Crystal record: Cd5Bi3 (I4/mcm)

Cd5Bi3 was derived from In5Bi3 (I4/mcm) by replacing In by Cd.

Method
LDA: plane-wave DFT, gave the structure
r2SCAN+SOC: meta-GGA DFT, at the LDA geometry
MACE-MPA-0: machine-learned potential, relaxed for itself

Computing times, on virtual CPUs of a shared Intel Xeon (Granite Rapids) server
Method | k-points | One run
LDA | 5×5×5 | 2.8 min on 1 CPU
r2SCAN+SOC | 5×5×5 | 4.8 min on 6 CPUs
MACE-MPA-0 | n/a | under 1 s on 1 CPU
One run is the wall time to compute the 16-atom cell from scratch, at fixed geometry with those k-points, plus any analysis of its bands, orbitals and charges, which differs between methods.

A machine-learned potential finds that this structure, once disturbed, distorts and gains at least 59 meV per atom. The density of states is a broadened average over interpolated bands, and can be 20% or more from the value at the Fermi level itself.

Properties
Property | Method and value
Formation energy (eV/atom) | LDA gives 0.139, MACE-MPA-0 gives 0.083
Volume per atom (Å³) | LDA gives 24.79, MACE-MPA-0 gives 27.82
Density of states within 0.4 eV of E_F (states/eV per atom) | LDA gives 0.52, r2SCAN+SOC gives 0.45

It has no band gap in LDA.

Stability
At 0 K, LDA finds almost no stiffness against one strain. In LDA it is unstable against its elements.

Structure
data_Cd5Bi3
_symmetry_space_group_name_H-M 'I4/mcm'
_symmetry_Int_Tables_number 140
_cell_length_a 7.962
_cell_length_b 7.962
_cell_length_c 12.515
_cell_angle_alpha 90
_cell_angle_beta 90
_cell_angle_gamma 90
loop_
_atom_site_label
_atom_site_fract_x
_atom_site_fract_y
_atom_site_fract_z
Cd1 0 0 0
Cd2 0.1391 0.3609 0.1725
Bi1 0 0 0.25
Bi2 0.3282 0.1718 0